Relaxed structures: Cu2ZnSiO4

In Cu2ZnSiO4, every Zn atom was replaced by Mg, Cd, Sn or Hg. Each began in the structure of Cu2ZnSiO4, and the atoms and the lattice relaxed within its symmetry.

Cu2ZnSiO4 (P-3m1), spin-polarized, unstable to distortion according to a learned potential, relaxed in PBE (VASP):
{"group": "P-3m1", "cell": {"a": 2.95, "c": 11.811}, "sites": [["Cu", "2d", "1/3", "2/3", 0.2488], ["O", "2d", "1/3", "2/3", 0.0971], ["O", "2d", "1/3", "2/3", 0.4249], ["Si", "1b", 0, 0, 0.5], ["Zn", "1a", 0, 0, 0]]}

Cu2CdSiO4 (P-3m1), held on the lattice of Cu2ZnSiO4, spin-polarized, relaxed in PBE (VASP):
{"group": "P-3m1", "cell": {"a": 2.95, "c": 11.812}, "sites": [["Cd", "1a", 0, 0, 0], ["Cu", "2d", "1/3", "2/3", 0.2648], ["O", "2d", "1/3", "2/3", 0.1174], ["O", "2d", "1/3", "2/3", 0.4284], ["Si", "1b", 0, 0, 0.5]]}
